Crystal record: SrCa4MgO6 (C2/m)

This crystal was built from SrCa5O6 (C2/m) by replacing 20% of the Ca by Mg in an ordered pattern.

Method
HSE06: hybrid DFT (VASP), gave the structure
r2SCAN: meta-GGA DFT (VASP), relaxed for itself
SevenNet-l3i5+D3(BJ): machine-learned potential, relaxed for itself

Computing times, on virtual CPUs of a shared Intel Xeon server
Method | k-points | One run
HSE06 (VASP) | 3×3×3 | not given
r2SCAN (VASP) | 6×6×5 | not given
SCAN (VASP) | 6×6×5 | not given
TASK (GPAW) | 6×6×5 | 22 min on 4 CPUs
RS-DDH (VASP) | 3×3×3 | not given
HSE06+BSE (VASP) | 5×5×4 | not given
SevenNet-l3i5+D3(BJ) | n/a | 1.1 s on 1 CPU
One run is the wall time to compute the 12-atom cell from scratch, at fixed geometry with those k-points, plus any analysis of its bands, orbitals and charges, which differs between methods. One run of RS-DDH (VASP) leaves out the run for its permittivity. Semilocal runs correct the energies, forces and stresses of HSE06 (VASP) for a coarse k-mesh, and a single run's time leaves them out. The time of a method with +BSE in its name includes its semilocal bands and screening, but not the run whose gap it borrows.

The HSE06 k-mesh is coarse, which can put its gap about 0.05 eV off.

Properties
Property | HSE06 | r2SCAN | SevenNet-l3i5+D3(BJ)
Band gap (eV) | 5.43 | 4.31 | n/a
Formation energy (eV/atom) | −2.878 | −3.085 | −2.945
Volume per atom (Å³) | 13.70 | 13.72 | 13.61
Bulk modulus (GPa) | n/a | n/a | 105
Harmonic-mean hole mass (m_e) | n/a | 0.90 | n/a

In HSE06 the gap is indirect; the valence edge is mainly O p. Excitons were added by the Bethe-Salpeter equation (HSE06+BSE, in VASP), on PBEsol bands moved rigidly to the gap of HSE06. The equation's k-mesh and limited bands can put its refractive index 5% off, or 10% near the absorption edge. HSE06's gap is often 1 to 3 eV too narrow in a wide-gap crystal, and about 1 eV in a thin film, which puts the excitons too low by as much, and an index up to 15% too high. In HSE06+BSE, the mean refractive index at 589 nm is 1.98.

Stability
At 0 K, SevenNet-l3i5+D3(BJ) finds no imaginary vibration at the zone centre. Its HSE06 energy of mixing from SrCa5O6 and SrMg5O6 in the C2/m structure is +39 meV/atom.

Structure
The crystal is monoclinic (C2/m). Its primitive cell in POSCAR format:
SrCa4MgO6
1.0
2.9234 -5.1 0.0224
2.9234 5.1 0.0224
-1.9056 0 5.5006
O Mg Ca Sr
6 1 4 1
Direct
0.272 0.272 0.7302
0.728 0.728 0.2698
0.9034 0.571 0.7418
0.0966 0.429 0.2582
0.429 0.0966 0.2582
0.571 0.9034 0.7418
0.5 0.5 0.5
0.6641 0.3359 0
0.3359 0.6641 0
0.8314 0.1686 0.5
0.1686 0.8314 0.5
0 0 0

Sr has 6 O at 2.45 to 2.57 Å; Ca has 6 O at 2.34 to 2.48 Å; Mg has 6 O at 2.17 to 2.35 Å.